MoGa12 (Im-3)

This crystal was derived from WAl12 (Im-3) by replacing Al by Ga, then replacing W by Mo.

Method
Structure relaxed by PBEsol in the program GPAW. Also run on that structure: the hybrid HSE06 (VASP). Relaxed separately: the machine-learned potential PET-OMat-S and BEEF-vdW (VASP).

Computing times, on virtual CPUs of a shared Intel Xeon server
Method | k-points | One run
PBEsol (GPAW) | 6×6×6 | 96 s on 2 CPUs
BEEF-vdW (VASP) | 6×6×6 | not given
r2SCAN (VASP) | 6×6×6 | not given
HSE06 (VASP) | 6×6×6 | not given
PET-OMat-S | n/a | under 1 s on 1 CPU
PBEsol+DMFT (w2dynamics) | 6×6×6 | not given
One run is the wall time to compute the 13-atom cell from scratch, at fixed geometry with those k-points, plus any analysis of its bands, orbitals and charges, which differs between methods. HSE06 (VASP) takes its exact exchange from every second k-point along each axis. DMFT's k-points and times are for primitive cells, which can have fewer atoms, and one run covers its bands and all the iterations of its loop.

HSE06 tends to make a metal's bands too wide and its moments too large, so a GGA is often nearer to measurement. BEEF-vdW is a GGA with nonlocal correlation for dispersion forces, fitted with surface chemistry in mind. The density of states is a broadened average over interpolated bands, and can be 20% or more from the value at the Fermi level itself.

Structure
The crystal is cubic (Im-3). Its primitive cell in POSCAR format:
MoGa12
1.0
-3.7802 3.7802 3.7802
3.7802 -3.7802 3.7802
3.7802 3.7802 -3.7802
Ga Mo
12 1
Direct
0.1873 0.6887 0.8761
0.8127 0.3113 0.1239
0.8127 0.6887 0.5014
0.1873 0.3113 0.4986
0.3113 0.1239 0.8127
0.6887 0.8761 0.1873
0.3113 0.4986 0.1873
0.6887 0.5014 0.8127
0.4986 0.1873 0.3113
0.5014 0.8127 0.6887
0.1239 0.8127 0.3113
0.8761 0.1873 0.6887
0 0 0

Properties
Property | PBEsol | HSE06 | PET-OMat-S | BEEF-vdW
Formation energy (eV/atom) | −0.096 | n/a | −0.025 | −0.028
Volume per atom (Å³) | 16.62 | n/a | 17.64 | 17.75
Bulk modulus (GPa) | 84 | n/a | 9 | n/a
Density of states within 0.4 eV of E_F (states/eV per atom) | 0.32 | 0.24 | n/a | 0.35
Shear modulus (GPa) | 46 | n/a | 9 | n/a
Debye temperature from elasticity (K) | 328 | n/a | 146 | n/a
Highest phonon at Γ (cm⁻¹) | 216 | n/a | 196 | n/a

It has no band gap in PBEsol, and the states at the Fermi level are mainly Ga p and Mo d. It has none in HSE06 either. Dynamical mean-field theory (PBEsol+DMFT in w2dynamics; U = 3.2 eV and J = 0.53 eV on Mo d) describes the paramagnet at 600 K. Such results depend on U and J. The paramagnet is a Fermi liquid. It has a mass enhancement of 1.0 and no large unscreened d moment.

Stability
At 0 K, PBEsol finds no imaginary vibration at the zone centre. r2SCAN in the program VASP relaxes the crystal into a higher symmetry, or very nearly so.